Relaxed structures: TiNi9Zn2

One point defect at a time was put into TiNi9Zn2: Ni vacancy (site 2 of 4); Ni vacancy (site 3 of 4); Zn vacancy. The perfect cell has 48 atoms. Its lattice was held, and the atoms relaxed.

TiNi9Zn2 (P4/mmm), spin-polarized, relaxed in r2SCAN:
{"group": "P4/mmm", "cell": {"a": 3.553, "c": 10.592}, "sites": [["Ni", "1c", 0.5, 0.5, 0], ["Ni", "2e", 0, 0.5, 0.5], ["Ni", "2h", 0.5, 0.5, 0.3337], ["Ni", "4i", 0, 0.5, 0.1685], ["Ti", "1a", 0, 0, 0], ["Zn", "2g", 0, 0, 0.3358]]}

TiNi9Zn2 (P4/mmm), spin-polarized, relaxed in PBEsol:
{"group": "P4/mmm", "cell": {"a": 3.54, "c": 10.555}, "sites": [["Ni", "1c", 0.5, 0.5, 0], ["Ni", "2e", 0, 0.5, 0.5], ["Ni", "2h", 0.5, 0.5, 0.3334], ["Ni", "4i", 0, 0.5, 0.1682], ["Ti", "1a", 0, 0, 0], ["Zn", "2g", 0, 0, 0.3357]]}

A neutral Ni vacancy (site 2 of 4) in TiNi9Zn2 (P4/mmm), 48-atom cell, spin-polarized, relaxed in r2SCAN:
{"group": "Immm", "cell": {"a": 7.105, "b": 7.105, "c": 21.184}, "sites": [["Ni", "2a", 0, 0, 0], ["Ni", "2c", 0, 0, 0.5], ["Ni", "2d", 0, 0.5, 0], ["Ni", "4i", 0, 0, 0.1651], ["Ni", "4i", 0, 0, 0.3346], ["Ni", "4j", 0, 0.5, 0.1658], ["Ni", "4j", 0, 0.5, 0.3349], ["Ni", "8l", 0, 0.2479, 0.0832], ["Ni", "8l", 0, 0.2481, 0.4174], ["Ni", "8l", 0, 0.2497, 0.2501], ["Ni", "8n", 0.2497, 0.2475, 0.5], ["Ni", "16o", 0.2499, 0.2486, 0.1654], ["Ti", "8m", 0.2497, 0.5, 0.25], ["Zn", "8m", 0.243, 0.5, 0.4204], ["Zn", "8m", 0.2489, 0.5, 0.0824]]}

A neutral Ni vacancy (site 2 of 4) in TiNi9Zn2 (P4/mmm), 48-atom cell, spin-polarized, relaxed in PBEsol:
{"group": "Immm", "cell": {"a": 7.08, "b": 7.08, "c": 21.11}, "sites": [["Ni", "2a", 0, 0, 0], ["Ni", "2c", 0, 0, 0.5], ["Ni", "2d", 0, 0.5, 0], ["Ni", "4i", 0, 0, 0.1653], ["Ni", "4i", 0, 0, 0.334], ["Ni", "4j", 0, 0.5, 0.1661], ["Ni", "4j", 0, 0.5, 0.3349], ["Ni", "8l", 0, 0.2477, 0.0833], ["Ni", "8l", 0, 0.2479, 0.4173], ["Ni", "8l", 0, 0.2501, 0.25], ["Ni", "8n", 0.2496, 0.247, 0.5], ["Ni", "16o", 0.2499, 0.2483, 0.1655], ["Ti", "8m", 0.2498, 0, 0.25], ["Zn", "8m", 0.2424, 0.5, 0.4206], ["Zn", "8m", 0.2487, 0.5, 0.0826]]}

A neutral Ni vacancy (site 3 of 4) in TiNi9Zn2 (P4/mmm), 48-atom cell, spin-polarized, relaxed in r2SCAN:
{"group": "I4mm", "cell": {"a": 7.105, "c": 21.184}, "sites": [["Ni", "2a", 0, 0, 0.083], ["Ni", "2a", 0, 0, 0.2506], ["Ni", "2a", 0, 0, 0.5832], ["Ni", "2a", 0, 0, 0.7502], ["Ni", "2a", 0, 0, 0.9169], ["Ni", "4b", 0, 0.5, 0.0824], ["Ni", "4b", 0, 0.5, 0.2502], ["Ni", "4b", 0, 0.5, 0.4169], ["Ni", "8d", 0, 0.2483, 0.5003], ["Ni", "8d", 0, 0.2494, 0.999], ["Ni", "8d", 0, 0.2497, 0.835], ["Ni", "8d", 0, 0.2497, 0.3341], ["Ni", "8d", 0, 0.25, 0.1658], ["Ni", "8d", 0, 0.2506, 0.6656], ["Ti", "8c", 0.2499, 0.2499, 0.2506], ["Zn", "8c", 0.2446, 0.2446, 0.4178], ["Zn", "8c", 0.2493, 0.2493, 0.0819]]}

A neutral Ni vacancy (site 3 of 4) in TiNi9Zn2 (P4/mmm), 48-atom cell, spin-polarized, relaxed in PBEsol:
{"group": "I4mm", "cell": {"a": 7.08, "c": 21.11}, "sites": [["Ni", "2a", 0, 0, 0.0831], ["Ni", "2a", 0, 0, 0.2506], ["Ni", "2a", 0, 0, 0.5832], ["Ni", "2a", 0, 0, 0.75], ["Ni", "2a", 0, 0, 0.9168], ["Ni", "4b", 0, 0.5, 0.0828], ["Ni", "4b", 0, 0.5, 0.2502], ["Ni", "4b", 0, 0.5, 0.4167], ["Ni", "8d", 0, 0.2484, 0.5003], ["Ni", "8d", 0, 0.2493, 0.334], ["Ni", "8d", 0, 0.2495, 0.8349], ["Ni", "8d", 0, 0.2498, 0.999], ["Ni", "8d", 0, 0.2499, 0.166], ["Ni", "8d", 0, 0.2507, 0.6657], ["Ti", "8c", 0.25, 0.25, 0.7505], ["Zn", "8c", 0.2445, 0.2445, 0.4178], ["Zn", "8c", 0.2492, 0.2492, 0.0819]]}

A neutral Zn vacancy in TiNi9Zn2 (P4/mmm), 48-atom cell, spin-polarized, relaxed in r2SCAN:
{"group": "I4mm", "cell": {"a": 7.105, "c": 21.184}, "sites": [["Ni", "8c", 0.2468, 0.2468, 0.1668], ["Ni", "8c", 0.249, 0.249, 0.3327], ["Ni", "8c", 0.2494, 0.2494, 0.0006], ["Ni", "8d", 0, 0.2446, 0.2478], ["Ni", "8d", 0, 0.2448, 0.0863], ["Ni", "8d", 0, 0.2505, 0.416], ["Ni", "8d", 0, 0.2505, 0.9157], ["Ni", "8d", 0, 0.2506, 0.5849], ["Ni", "8d", 0, 0.2512, 0.7493], ["Ti", "2a", 0, 0, 0.5003], ["Ti", "2a", 0, 0, 0.9999], ["Ti", "4b", 0, 0.5, 0.0016], ["Zn", "2a", 0, 0, 0.3318], ["Zn", "2a", 0, 0, 0.6679], ["Zn", "2a", 0, 0, 0.8315], ["Zn", "4b", 0, 0.5, 0.1677], ["Zn", "4b", 0, 0.5, 0.3311]]}

A neutral Zn vacancy in TiNi9Zn2 (P4/mmm), 48-atom cell, spin-polarized, relaxed in PBEsol:
{"group": "I4mm", "cell": {"a": 7.08, "c": 21.11}, "sites": [["Ni", "8c", 0.2467, 0.2467, 0.1667], ["Ni", "8c", 0.249, 0.249, 0.3327], ["Ni", "8c", 0.2495, 0.2495, 0.0006], ["Ni", "8d", 0, 0.2442, 0.2476], ["Ni", "8d", 0, 0.2448, 0.0861], ["Ni", "8d", 0, 0.2502, 0.4162], ["Ni", "8d", 0, 0.2506, 0.9158], ["Ni", "8d", 0, 0.2506, 0.5848], ["Ni", "8d", 0, 0.2514, 0.7493], ["Ti", "2a", 0, 0, 0.5004], ["Ti", "2a", 0, 0, 0.9998], ["Ti", "4b", 0, 0.5, 0.0015], ["Zn", "2a", 0, 0, 0.3319], ["Zn", "2a", 0, 0, 0.668], ["Zn", "2a", 0, 0, 0.8316], ["Zn", "4b", 0, 0.5, 0.1677], ["Zn", "4b", 0, 0.5, 0.3311]]}
